Relaxed structures: Sc2AlGaO6

Biaxial strain was applied to Sc2AlGaO6 in the (0001) plane. Positive strain is tensile. Indices refer to the conventional cell of the ordered crystal (R3). The atoms and the rest of the lattice relaxed, so that the only stress is the imposed one.

Sc2AlGaO6 (R3), -1.2% biaxial strain in the (0001) plane, relaxed in PBEsol (Quantum ESPRESSO):
{"group": "R3", "cell": {"a": 5.056, "c": 13.615}, "sites": [["Al", "3a", 0, 0, 0.3502], ["Ga", "3a", 0, 0, 0.8538], ["O", "9b", 0.0485, 0.3432, 0.418], ["O", "9b", 0.0553, 0.6961, 0.9211], ["Sc", "3a", 0, 0, 0.1379], ["Sc", "3a", 0, 0, 0.6409]]}

Sc2AlGaO6 (R3), +1.2% biaxial strain in the (0001) plane, relaxed in PBEsol (Quantum ESPRESSO):
{"group": "R3", "cell": {"a": 5.179, "c": 13.336}, "sites": [["Al", "3a", 0, 0, 0.6485], ["Ga", "3a", 0, 0, 0.1445], ["O", "9b", 0.0111, 0.3825, 0.9152], ["O", "9b", 0.0271, 0.6375, 0.4123], ["Sc", "3a", 0, 0, 0.3607], ["Sc", "3a", 0, 0, 0.8639]]}

Sc2AlGaO6 (R3), +2.4% biaxial strain in the (0001) plane, relaxed in PBEsol (Quantum ESPRESSO):
{"group": "R3", "cell": {"a": 5.24, "c": 13.206}, "sites": [["Al", "3a", 0, 0, 0.352], ["Ga", "3a", 0, 0, 0.8562], ["O", "9b", 0.0494, 0.345, 0.4182], ["O", "9b", 0.0567, 0.6957, 0.9211], ["Sc", "3a", 0, 0, 0.1353], ["Sc", "3a", 0, 0, 0.6386]]}

Sc2AlGaO6 (R3), +2.4% biaxial strain in the (0001) plane, other dimensions held, relaxed in PBEsol (Quantum ESPRESSO):
{"group": "R3", "cell": {"a": 5.24, "c": 13.472}, "sites": [["Al", "3a", 0, 0, 0.3518], ["Ga", "3a", 0, 0, 0.8563], ["O", "9b", 0.0478, 0.3448, 0.4174], ["O", "9b", 0.0553, 0.6943, 0.9205], ["Sc", "3a", 0, 0, 0.1372], ["Sc", "3a", 0, 0, 0.6408]]}
